Triclinic Zr3MoS4Se2Te2 from first principles

Zr3MoS4Se2Te2 was modelled from Mo2S2SeTe (Cm; itself made from MoS2 by substitution) by replacing 75% of the Mo by Zr in an ordered pattern.

Method
r2SCAN+D3(BJ): meta-GGA DFT (our DFT code), gave the structure
rVV10: plane-wave DFT (our DFT code), relaxed for itself

Computing times, on virtual CPUs of a shared AMD EPYC server
Method | k-points | One run
r2SCAN+D3(BJ) (our DFT code) | 5×5×5 | 2.3 min on 4 CPUs
r2SCAN+D3(BJ) (VASP) | 5×5×5 | not given
rVV10 (our DFT code) | 5×5×5 | 2.1 min on 2 CPUs
MS0 (VASP) | 5×5×5 | not given
HSE06+D3(BJ) (our DFT code) | 5×5×5 | 4 min on 12 CPUs
One run is the wall time to compute the 12-atom cell from scratch, at fixed geometry with those k-points, plus any analysis of its bands, orbitals and charges, which differs between methods.

r2SCAN+D3(BJ) tends to overstate a metal's moments. The formation energy's elemental references include the S8 molecule. The density of states is a broadened average over interpolated bands, and can be 20% or more from the value at the Fermi level itself. Bulk Zr3MoS4Se2Te2 was computed with parallel spins. At its relaxed geometry under rVV10, the lower of two antiparallel starts ends about 40 meV per magnetic atom higher, and no other order was tried.

Structure
The crystal is triclinic (P1). Its primitive cell in POSCAR format:
Zr3MoS4Se2Te2
1.0
3.5796 -6.2197 -0.0121
3.5829 6.2217 0.0147
-1.7884 1.0173 6.4753
S Se Zr Mo Te
4 2 3 1 2
Direct
0.2627 0.8836 0.2354
0.7341 0.3547 0.2361
0.2537 0.3771 0.2635
0.7406 0.8833 0.2469
0.5818 0.7939 0.7516
0.0855 0.2934 0.7549
0.0062 0.0083 0.025
0.5049 0.5072 0.0264
0.0147 0.5034 0.0344
0.5035 0.9974 0.003
0.0783 0.7876 0.7143
0.57 0.2782 0.7165

Properties
Formation energy (eV/atom): r2SCAN+D3(BJ) gives −1.211, rVV10 gives −1.041
Spin moment per atom (μB): r2SCAN+D3(BJ) gives 0.17, rVV10 gives 0.16
Volume per atom (Å³): r2SCAN+D3(BJ) gives 24.04, rVV10 gives 24.53
Density of states within 0.4 eV of E_F (states/eV per atom): r2SCAN+D3(BJ) gives 0.31, rVV10 gives 0.50

It has no band gap in r2SCAN+D3(BJ), and the states at the Fermi level are mainly Zr d and Mo d. Local-orbital LDA in the program CP2K disagrees on the spin moment per atom, giving 0.00 μB.

Stability
Its r2SCAN+D3(BJ) energy of mixing from Mo2S2SeTe and Zr2S2SeTe in the Cm structure is +54 meV/atom.